Relaxed structures: GaAlAsSb

One point defect at a time was put into GaAlAsSb: Al vacancy; Ga-on-Al antisite; As-on-Ga antisite. The perfect cell has 32 atoms. Its lattice was held, and the atoms relaxed.

A neutral Al vacancy in GaAlAsSb (Pmm2), 32-atom cell, relaxed in PBE (VASP):
{"group": "Fmm2", "cell": {"a": 16.921, "b": 16.95, "c": 11.959}, "sites": [["Al", "4a", 0, 0, 0.5053], ["Al", "8b", 0.25, 0.25, 0.0103], ["Al", "8c", 0, 0.2384, 0.0122], ["Al", "8d", 0.2459, 0, 0.0145], ["As", "8d", 0.1177, 0, 0.1158], ["As", "8d", 0.1255, 0, 0.6191], ["As", "16e", 0.1246, 0.2484, 0.1271], ["Ga", "16e", 0.1221, 0.122, 0.7411], ["Ga", "16e", 0.1263, 0.12, 0.2389], ["Sb", "8c", 0, 0.0969, 0.8815], ["Sb", "8c", 0, 0.1319, 0.374], ["Sb", "16e", 0.2484, 0.124, 0.8754]]}

A neutral Ga-on-Al antisite in GaAlAsSb (Pmm2), 32-atom cell, relaxed in PBE (VASP):
{"group": "Fmm2", "cell": {"a": 16.921, "b": 16.95, "c": 11.959}, "sites": [["Al", "4a", 0, 0, 0.5093], ["Al", "8b", 0.25, 0.25, 0.0093], ["Al", "8c", 0, 0.2498, 0.51], ["Al", "8d", 0.2499, 0, 0.0095], ["As", "8d", 0.1249, 0, 0.1242], ["As", "8d", 0.125, 0, 0.6241], ["As", "16e", 0.1251, 0.25, 0.1243], ["Ga", "4a", 0, 0, 0.007], ["Ga", "16e", 0.1249, 0.1249, 0.2414], ["Ga", "16e", 0.1251, 0.1249, 0.7416], ["Sb", "8c", 0, 0.1251, 0.3751], ["Sb", "8c", 0, 0.1255, 0.875], ["Sb", "16e", 0.2499, 0.1249, 0.3751]]}

A neutral As-on-Ga antisite in GaAlAsSb (Pmm2), 32-atom cell, relaxed in PBE (VASP):
{"group": "Fmm2", "cell": {"a": 16.921, "b": 16.95, "c": 11.959}, "sites": [["Al", "16e", 0.124, 0.1261, 0.2601], ["Al", "16e", 0.1254, 0.1269, 0.7599], ["As", "4a", 0, 0, 0.9847], ["As", "8c", 0, 0.122, 0.375], ["As", "8c", 0, 0.1369, 0.8715], ["As", "16e", 0.2493, 0.1248, 0.3736], ["Ga", "4a", 0, 0, 0.4933], ["Ga", "8b", 0.25, 0.25, 0.4901], ["Ga", "8c", 0, 0.2441, 0.4924], ["Ga", "8d", 0.2495, 0, 0.491], ["Sb", "8d", 0.1251, 0, 0.6281], ["Sb", "8d", 0.1258, 0, 0.1277], ["Sb", "16e", 0.1256, 0.2499, 0.124]]}
